Relaxed structures: Pb4MgS5

Hydrostatic pressure was applied to Pb4MgS5. The atoms and the lattice relaxed at each pressure.

Pb4MgS5 (R-3m), relaxed in AM05 (VASP):
{"group": "R-3m", "cell": {"a": 4.072, "c": 50.484}, "sites": [["Mg", "3a", 0, 0, 0], ["Pb", "6c", 0, 0, 0.2014], ["Pb", "6c", 0, 0, 0.3958], ["S", "3b", 0, 0, 0.5], ["S", "6c", 0, 0, 0.0972], ["S", "6c", 0, 0, 0.3066]]}

Pb4MgS5 (R-3m), relaxed in HISS (our DFT code):
{"group": "R-3m", "cell": {"a": 4.091, "c": 50.781}, "sites": [["Mg", "3a", 0, 0, 0], ["Pb", "6c", 0, 0, 0.2014], ["Pb", "6c", 0, 0, 0.3958], ["S", "3b", 0, 0, 0.5], ["S", "6c", 0, 0, 0.0972], ["S", "6c", 0, 0, 0.3065]]}

Pb4MgS5 (R-3m), relaxed in LDA (CP2K):
{"group": "R-3m", "cell": {"a": 4.02, "c": 49.582}, "sites": [["Mg", "3a", 0, 0, 0], ["Pb", "6c", 0, 0, 0.2013], ["Pb", "6c", 0, 0, 0.3964], ["S", "3b", 0, 0, 0.5], ["S", "6c", 0, 0, 0.0975], ["S", "6c", 0, 0, 0.306]]}

Pb4MgS5 (R-3m), at 0.5 GPa, relaxed in HSE06 (our DFT code):
{"group": "R-3m", "cell": {"a": 4.089, "c": 50.805}, "sites": [["Mg", "3a", 0, 0, 0], ["Pb", "6c", 0, 0, 0.2015], ["Pb", "6c", 0, 0, 0.3957], ["S", "3b", 0, 0, 0.5], ["S", "6c", 0, 0, 0.0971], ["S", "6c", 0, 0, 0.3067]]}

Pb4MgS5 (R-3m), at 0.5 GPa, relaxed in PBEsol (our DFT code):
{"group": "R-3m", "cell": {"a": 4.054, "c": 50.304}, "sites": [["Mg", "3a", 0, 0, 0], ["Pb", "6c", 0, 0, 0.2014], ["Pb", "6c", 0, 0, 0.3958], ["S", "3b", 0, 0, 0.5], ["S", "6c", 0, 0, 0.0971], ["S", "6c", 0, 0, 0.3067]]}

Pb4MgS5 (R-3m), at 0.5 GPa, relaxed in r2SCAN (our DFT code):
{"group": "R-3m", "cell": {"a": 4.09, "c": 50.982}, "sites": [["Mg", "3a", 0, 0, 0], ["Pb", "6c", 0, 0, 0.2014], ["Pb", "6c", 0, 0, 0.3957], ["S", "3b", 0, 0, 0.5], ["S", "6c", 0, 0, 0.0971], ["S", "6c", 0, 0, 0.3068]]}

Pb4MgS5 (R-3m), at 0.5 GPa, relaxed in AM05 (VASP):
{"group": "R-3m", "cell": {"a": 4.06, "c": 50.367}, "sites": [["Mg", "3a", 0, 0, 0], ["Pb", "6c", 0, 0, 0.2014], ["Pb", "6c", 0, 0, 0.3958], ["S", "3b", 0, 0, 0.5], ["S", "6c", 0, 0, 0.0971], ["S", "6c", 0, 0, 0.3066]]}

Pb4MgS5 (R-3m), at 0.5 GPa, relaxed in HISS (our DFT code):
{"group": "R-3m", "cell": {"a": 4.08, "c": 50.67}, "sites": [["Mg", "3a", 0, 0, 0], ["Pb", "6c", 0, 0, 0.2014], ["Pb", "6c", 0, 0, 0.3958], ["S", "3b", 0, 0, 0.5], ["S", "6c", 0, 0, 0.0971], ["S", "6c", 0, 0, 0.3065]]}

Pb4MgS5 (R-3m), at 0.5 GPa, relaxed in LDA (CP2K):
{"group": "R-3m", "cell": {"a": 4.009, "c": 49.47}, "sites": [["Mg", "3a", 0, 0, 0], ["Pb", "6c", 0, 0, 0.2013], ["Pb", "6c", 0, 0, 0.3963], ["S", "3b", 0, 0, 0.5], ["S", "6c", 0, 0, 0.0975], ["S", "6c", 0, 0, 0.3061]]}

Pb4MgS5 (R-3m), at 1 GPa, relaxed in HSE06 (our DFT code):
{"group": "R-3m", "cell": {"a": 4.078, "c": 50.687}, "sites": [["Mg", "3a", 0, 0, 0], ["Pb", "6c", 0, 0, 0.2015], ["Pb", "6c", 0, 0, 0.3956], ["S", "3b", 0, 0, 0.5], ["S", "6c", 0, 0, 0.0971], ["S", "6c", 0, 0, 0.3068]]}

Pb4MgS5 (R-3m), at 1 GPa, relaxed in PBEsol (our DFT code):
{"group": "R-3m", "cell": {"a": 4.043, "c": 50.19}, "sites": [["Mg", "3a", 0, 0, 0], ["Pb", "6c", 0, 0, 0.2014], ["Pb", "6c", 0, 0, 0.3958], ["S", "3b", 0, 0, 0.5], ["S", "6c", 0, 0, 0.0971], ["S", "6c", 0, 0, 0.3068]]}

Pb4MgS5 (R-3m), at 1 GPa, relaxed in r2SCAN (our DFT code):
{"group": "R-3m", "cell": {"a": 4.079, "c": 50.868}, "sites": [["Mg", "3a", 0, 0, 0], ["Pb", "6c", 0, 0, 0.2014], ["Pb", "6c", 0, 0, 0.3957], ["S", "3b", 0, 0, 0.5], ["S", "6c", 0, 0, 0.0971], ["S", "6c", 0, 0, 0.3068]]}

Pb4MgS5 (R-3m), at 1 GPa, relaxed in AM05 (VASP):
{"group": "R-3m", "cell": {"a": 4.049, "c": 50.253}, "sites": [["Mg", "3a", 0, 0, 0], ["Pb", "6c", 0, 0, 0.2014], ["Pb", "6c", 0, 0, 0.3958], ["S", "3b", 0, 0, 0.5], ["S", "6c", 0, 0, 0.0971], ["S", "6c", 0, 0, 0.3067]]}

Pb4MgS5 (R-3m), at 1 GPa, relaxed in HISS (our DFT code):
{"group": "R-3m", "cell": {"a": 4.069, "c": 50.559}, "sites": [["Mg", "3a", 0, 0, 0], ["Pb", "6c", 0, 0, 0.2014], ["Pb", "6c", 0, 0, 0.3957], ["S", "3b", 0, 0, 0.5], ["S", "6c", 0, 0, 0.0971], ["S", "6c", 0, 0, 0.3066]]}

Pb4MgS5 (R-3m), at 1 GPa, relaxed in LDA (CP2K):
{"group": "R-3m", "cell": {"a": 4.0, "c": 49.363}, "sites": [["Mg", "3a", 0, 0, 0], ["Pb", "6c", 0, 0, 0.2013], ["Pb", "6c", 0, 0, 0.3963], ["S", "3b", 0, 0, 0.5], ["S", "6c", 0, 0, 0.0974], ["S", "6c", 0, 0, 0.3061]]}

Pb4MgS5 (R-3m), at 2 GPa, relaxed in HSE06 (our DFT code):
{"group": "R-3m", "cell": {"a": 4.057, "c": 50.466}, "sites": [["Mg", "3a", 0, 0, 0], ["Pb", "6c", 0, 0, 0.2015], ["Pb", "6c", 0, 0, 0.3956], ["S", "3b", 0, 0, 0.5], ["S", "6c", 0, 0, 0.097], ["S", "6c", 0, 0, 0.3068]]}

Pb4MgS5 (R-3m), at 2 GPa, relaxed in PBEsol (our DFT code):
{"group": "R-3m", "cell": {"a": 4.022, "c": 49.983}, "sites": [["Mg", "3a", 0, 0, 0], ["Pb", "6c", 0, 0, 0.2014], ["Pb", "6c", 0, 0, 0.3957], ["S", "3b", 0, 0, 0.5], ["S", "6c", 0, 0, 0.0971], ["S", "6c", 0, 0, 0.3068]]}

Pb4MgS5 (R-3m), at 2 GPa, relaxed in r2SCAN (our DFT code):
{"group": "R-3m", "cell": {"a": 4.057, "c": 50.653}, "sites": [["Mg", "3a", 0, 0, 0], ["Pb", "6c", 0, 0, 0.2015], ["Pb", "6c", 0, 0, 0.3957], ["S", "3b", 0, 0, 0.5], ["S", "6c", 0, 0, 0.0971], ["S", "6c", 0, 0, 0.3069]]}

Pb4MgS5 (R-3m), at 2 GPa, relaxed in AM05 (VASP):
{"group": "R-3m", "cell": {"a": 4.028, "c": 50.039}, "sites": [["Mg", "3a", 0, 0, 0], ["Pb", "6c", 0, 0, 0.2014], ["Pb", "6c", 0, 0, 0.3957], ["S", "3b", 0, 0, 0.5], ["S", "6c", 0, 0, 0.0971], ["S", "6c", 0, 0, 0.3068]]}

Pb4MgS5 (R-3m), at 2 GPa, relaxed in HISS (our DFT code):
{"group": "R-3m", "cell": {"a": 4.049, "c": 50.35}, "sites": [["Mg", "3a", 0, 0, 0], ["Pb", "6c", 0, 0, 0.2014], ["Pb", "6c", 0, 0, 0.3957], ["S", "3b", 0, 0, 0.5], ["S", "6c", 0, 0, 0.0971], ["S", "6c", 0, 0, 0.3066]]}

Pb4MgS5 (R-3m), at 2 GPa, relaxed in LDA (CP2K):
{"group": "R-3m", "cell": {"a": 3.981, "c": 49.158}, "sites": [["Mg", "3a", 0, 0, 0], ["Pb", "6c", 0, 0, 0.2013], ["Pb", "6c", 0, 0, 0.3963], ["S", "3b", 0, 0, 0.5], ["S", "6c", 0, 0, 0.0974], ["S", "6c", 0, 0, 0.3062]]}
